Relaxed structures: La6Sn2Te3S

In La6Sn2Te3S, one La atom in 18 (next to 2 S, 1 Sn and 3 Te) was replaced by K, Sr or Hf. All runs used one cell of 36 atoms, in which the atoms and the lattice relaxed.

K substituting for La (next to 2 S, 1 Sn and 3 Te) in La6Sn2Te3S (P-1), 1 in 18, relaxed in r2SCAN:
36
Lattice="-2.2347 4.5813 8.8982 -7.7675 2.2913 -8.9022 -10.0035 -6.8744 -0.0028" pbc="T T T"
Sn -11.426 0.001 -7.382
La -8.405 -0.019 -6.52
Te -15.073 -2.295 -5.901
La -11.857 -2.29 -5.209
S -8.907 2.15 -4.361
La -15.915 0.005 -3.701
La -5.908 2.28 -3.7
Te -12.612 -4.583 -2.979
Te -12.622 0 -2.985
La -9.367 -0.031 -2.381
La -9.361 4.568 -2.418
Sn -16.348 -2.291 -1.556
Sn -6.329 -0.009 -1.536
La -13.212 -2.305 -0.672
La -3.201 0.014 -0.673
La -13.207 2.291 -0.696
Te -9.98 6.783 -0.094
Te -9.993 -2.219 -0.033
Te -10.012 2.294 -0.021
La -6.798 -2.297 0.684
La -16.807 0.009 0.67
La -6.825 2.287 0.67
Sn -13.666 0 1.518
Sn -3.771 2.291 1.515
K -10.571 -4.596 2.378
La -10.648 0.019 2.386
Te -7.406 -0.007 2.973
Te -7.399 4.59 2.964
La -14.102 -2.295 3.672
La -4.098 0.002 3.673
S -11.11 2.292 4.446
S -11.152 -2.146 4.566
La -8.128 2.295 5.201
Te -4.837 2.293 5.91
La -11.604 0.043 6.551
Sn -8.562 0.005 7.368

K substituting for La (next to 2 S, 1 Sn and 3 Te) in La6Sn2Te3S (P-1), 1 in 18, relaxed in PBEsol:
36
Lattice="-2.1926 4.5061 8.7393 -7.6338 2.2541 -8.7467 -9.826 -6.7595 -0.0065" pbc="T T T"
Sn -11.227 0.003 -7.257
La -8.229 -0.022 -6.391
Te -14.792 -2.256 -5.804
La -11.637 -2.251 -5.088
S -8.719 -2.248 -4.373
S -8.747 2.119 -4.293
La -15.641 0.008 -3.669
La -5.808 2.24 -3.665
Te -12.419 -4.504 -2.927
Te -12.428 0 -2.933
La -9.232 -0.034 -2.354
La -9.221 4.487 -2.407
Sn -16.057 -2.252 -1.532
Sn -6.218 -0.009 -1.508
La -12.961 -2.258 -0.685
La -3.126 0.007 -0.685
La -12.958 2.257 -0.705
Te -9.804 6.668 -0.096
Te -9.818 -2.18 -0.021
Te -9.836 2.258 -0.029
La -6.694 -2.257 0.686
La -16.526 0.01 0.664
La -6.724 2.25 0.67
Sn -13.424 0.002 1.484
Sn -3.701 2.253 1.487
K -10.373 -4.523 2.34
La -10.429 0.026 2.36
Te -7.243 -0.005 2.914
Te -7.236 4.515 2.904
La -13.846 -2.245 3.639
La -4.022 -0.007 3.643
S -10.951 -2.113 4.48
La -7.987 2.259 5.073
Te -4.777 2.257 5.804
La -11.428 0.054 6.42
Sn -8.408 0.008 7.235

Sr substituting for La (next to 2 S, 1 Sn and 3 Te) in La6Sn2Te3S (P-1), 1 in 18, relaxed in r2SCAN:
36
Lattice="-2.2295 4.5716 8.8815 -7.7555 2.2864 -8.8871 -9.984 -6.8567 -0.0054" pbc="T T T"
Sn -11.412 0 -7.365
La -8.389 -0.027 -6.499
Te -15.119 -2.286 -5.91
La -11.842 -2.285 -5.199
S -8.868 -2.282 -4.444
S -8.869 2.24 -4.417
La -15.878 0.011 -3.689
La -5.891 2.274 -3.685
Te -12.591 -4.572 -2.976
Te -12.595 0.001 -2.978
La -9.351 -0.022 -2.391
La -9.351 4.562 -2.379
Sn -16.314 -2.285 -1.544
Sn -6.324 -0.005 -1.53
La -13.187 -2.291 -0.682
La -3.2 0.006 -0.677
La -13.183 2.288 -0.691
Te -9.976 -2.252 -0.019
Te -9.988 2.283 -0.016
Te -9.973 6.824 -0.041
La -6.783 -2.285 0.679
La -16.768 0.005 0.666
La -6.796 2.283 0.676
Sn -13.642 0.003 1.516
Sn -3.716 2.285 1.517
Sr -10.591 -4.574 2.357
La -10.621 0.028 2.384
Te -7.38 -0.003 2.967
Te -7.378 4.577 2.961
La -14.077 -2.285 3.67
La -4.091 0 3.677
S -11.103 -2.239 4.48
La -8.122 2.289 5.186
Te -4.832 2.288 5.905
La -11.579 0.034 6.501
Sn -8.55 0.006 7.354

Sr substituting for La (next to 2 S, 1 Sn and 3 Te) in La6Sn2Te3S (P-1), 1 in 18, relaxed in PBEsol:
36
Lattice="-2.186 4.4976 8.7212 -7.6243 2.2514 -8.7328 -9.807 -6.7444 -0.0105" pbc="T T T"
Sn -11.215 0.002 -7.241
La -8.215 -0.025 -6.374
Te -14.828 -2.246 -5.815
La -11.629 -2.246 -5.081
S -8.714 -2.243 -4.369
S -8.714 2.203 -4.345
La -15.607 0.014 -3.662
La -5.795 2.238 -3.652
Te -12.4 -4.495 -2.927
Te -12.405 0.003 -2.929
La -9.216 -0.021 -2.367
La -9.216 4.487 -2.365
Sn -16.026 -2.246 -1.524
Sn -6.213 -0.004 -1.504
La -12.937 -2.248 -0.694
La -3.126 0.002 -0.685
La -12.936 2.254 -0.702
Te -9.801 -2.211 -0.02
Te -9.813 2.248 -0.024
Te -9.798 6.714 -0.047
La -6.679 -2.246 0.679
La -16.489 0.007 0.658
La -6.694 2.248 0.673
Sn -13.401 0.006 1.48
Sn -3.651 2.248 1.486
Sr -10.384 -4.499 2.322
La -10.402 0.03 2.352
Te -7.218 -0.001 2.907
Te -7.216 4.504 2.9
La -13.818 -2.242 3.631
La -4.01 -0.003 3.642
S -10.904 -2.2 4.395
La -7.981 2.254 5.058
Te -4.774 2.252 5.798
La -11.402 0.039 6.367
Sn -8.395 0.008 7.219

Hf substituting for La (next to 2 S, 1 Sn and 3 Te) in La6Sn2Te3S (P-1), 1 in 18, relaxed in r2SCAN (doubtful: the result may have an error that comes from the set-up or the analysis):
36
Lattice="-2.2523 4.5264 8.882 -7.6581 2.2713 -8.8471 -9.9109 -6.7984 0.0437" pbc="T T T"
Sn -11.314 0.015 -7.307
La -8.285 0.061 -6.502
Te -15.356 -2.251 -5.969
La -11.768 -2.26 -5.167
S -8.767 2.363 -4.449
La -5.856 2.315 -3.702
La -15.775 -0.048 -3.649
Te -12.5 -4.523 -2.939
Te -12.497 0 -2.937
La -9.259 0.107 -2.404
La -9.272 4.527 -2.388
Sn -6.246 0.019 -1.517
Sn -16.142 -2.273 -1.425
La -3.137 0.005 -0.677
La -13.039 -2.264 -0.646
La -13.073 2.257 -0.622
Te -9.893 -2.255 -0.044
Te -9.917 -6.726 0.083
Te -9.852 2.259 0.072
La -6.759 -2.257 0.661
La -16.663 -0.012 0.731
La -6.598 2.265 0.737
Sn -13.558 -0.016 1.589
Sn -3.391 2.27 1.589
La -10.532 -0.066 2.372
Hf -10.77 -4.569 3.013
Te -7.314 -0.014 2.992
Te -7.315 4.531 2.992
La -4.033 0.032 3.731
La -13.943 -2.311 3.78
S -11.017 -2.391 4.424
S -11.061 2.263 4.438
La -8.102 2.262 5.205
Te -4.868 2.255 5.954
La -11.524 -0.099 6.478
Sn -8.515 -0.018 7.365

Hf substituting for La (next to 2 S, 1 Sn and 3 Te) in La6Sn2Te3S (P-1), 1 in 18, relaxed in PBEsol:
36
Lattice="-2.2019 4.4482 8.6928 -7.545 2.2297 -8.6721 -9.7452 -6.6755 0.0257" pbc="T T T"
Sn -11.131 0.015 -7.172
La -8.132 0.067 -6.33
Te -14.988 -2.212 -5.847
La -11.593 -2.222 -5.045
S -8.623 2.372 -4.405
S -8.682 -2.225 -4.347
La -5.768 2.265 -3.664
La -15.519 -0.031 -3.633
Te -12.326 -4.448 -2.89
Te -12.322 0 -2.882
La -9.142 0.095 -2.376
La -9.148 4.458 -2.359
Sn -6.154 0.017 -1.493
Sn -15.893 -2.223 -1.434
La -12.819 -2.229 -0.662
La -3.079 0.007 -0.678
La -12.832 2.222 -0.641
Te -9.757 -2.362 0.082
Te -9.692 2.232 0.054
Te -9.776 -6.486 0.185
La -6.65 -2.218 0.663
La -16.393 -0.006 0.712
La -6.522 2.228 0.725
Sn -13.325 -0.014 1.528
Sn -3.387 2.226 1.538
La -10.324 -0.063 2.34
Hf -10.506 -4.485 2.698
Te -7.154 -0.009 2.916
Te -7.159 4.454 2.92
La -13.708 -2.255 3.696
La -3.96 0.021 3.672
S -10.817 -2.382 4.257
La -7.977 2.224 5.05
Te -4.795 2.222 5.814
La -11.344 -0.094 6.292
Sn -8.359 -0.014 7.202
